Relaxed structures: Rb2WCl6

One point defect at a time was put into Rb2WCl6: Rb vacancy; Rb interstitial. The perfect cell has 36 atoms. Its lattice was held, and the atoms relaxed.

A neutral Rb vacancy in Rb2WCl6 (Fm-3m), 36-atom cell, relaxed in PBEsol (GPAW):
{"group": "P-43m", "cell": {"a": 9.815}, "sites": [["Cl", "12i", 0.0097, 0.2506, 0.7494], ["Cl", "12i", 0.2498, 0.2498, 0.5112], ["Rb", "1b", 0.5, 0.5, 0.5], ["Rb", "3c", 0, 0.5, 0.5], ["Rb", "3d", 0, 0, 0.5], ["W", "4e", 0.2472, 0.2472, 0.7528]]}

A neutral Rb interstitial in Rb2WCl6 (Fm-3m), 36-atom cell, relaxed in r2SCAN (VASP):
37
Lattice="0 0 9.953 9.953 0 0 0 9.953 0" pbc="T T T"
Cl 4.843 2.624 0.084
Cl 4.843 7.329 0.084
W 4.75 4.977 0.255
Cl 2.723 4.977 1.389
Cl 0.013 0 2.338
Rb 7.622 2.348 2.389
Cl 5.8 4.977 2.351
Rb 7.622 7.605 2.389
Cl 5.088 0 2.475
Rb 2.473 2.158 2.537
Cl 9.794 4.977 2.548
Rb 2.473 7.795 2.537
W 5.119 0 4.84
Cl 5.1 2.371 4.801
Cl 2.461 4.977 4.761
Cl 5.1 7.582 4.801
Cl 2.716 0 4.919
Cl 7.49 0 4.854
Cl 0.106 2.578 4.892
W 0.11 4.977 4.881
Cl 0.106 7.375 4.892
Cl 7.723 4.977 4.969
Rb 5.148 4.977 6.236
Cl 5.116 0 7.242
Cl 0.103 4.977 7.243
Rb 7.721 2.281 7.345
Rb 7.721 7.673 7.345
Rb 2.392 2.154 7.354
Rb 2.392 7.799 7.354
Cl 0.031 0 7.492
Cl 3.205 4.977 8.364
Cl 6.874 4.977 9.02
W 0.033 0 9.907
Cl 2.418 0 9.9
Cl 7.601 0 9.872
Cl 0.049 2.385 9.891
Cl 0.049 7.569 9.891

A neutral Rb interstitial in Rb2WCl6 (Fm-3m), 36-atom cell, relaxed in PBEsol (GPAW):
37
Lattice="0 0 9.8153 9.8153 0 0 0 9.8153 0" pbc="T T T"
Cl 4.771 2.565 0.095
Cl 4.771 7.25 0.095
W 4.682 4.908 0.267
Cl 2.659 4.908 1.399
Cl 0.012 0 2.312
Rb 7.514 2.321 2.334
Rb 7.514 7.495 2.334
Cl 5.029 0 2.414
Cl 5.692 4.908 2.361
Rb 2.451 2.116 2.491
Cl 9.646 4.908 2.48
Rb 2.451 7.699 2.491
Cl 5.041 2.353 4.73
Cl 2.44 4.908 4.705
Cl 5.041 7.462 4.73
Cl 2.671 0 4.847
W 5.06 0 4.765
Cl 7.417 0 4.776
Cl 0.102 2.531 4.814
W 0.099 4.908 4.805
Cl 0.102 7.284 4.814
Cl 7.593 4.908 4.881
Rb 5.076 4.908 6.202
Cl 5.058 0 7.151
Rb 2.365 2.12 7.25
Rb 7.625 2.249 7.245
Cl 0.083 4.908 7.161
Rb 7.625 7.566 7.245
Rb 2.365 7.695 7.25
Cl 0.036 0 7.368
Cl 3.121 4.908 8.277
Cl 6.794 4.908 8.926
Cl 7.481 0 9.724
Cl 0.049 2.371 9.748
Cl 0.049 7.444 9.748
W 0.035 0 9.763
Cl 2.405 0 9.754
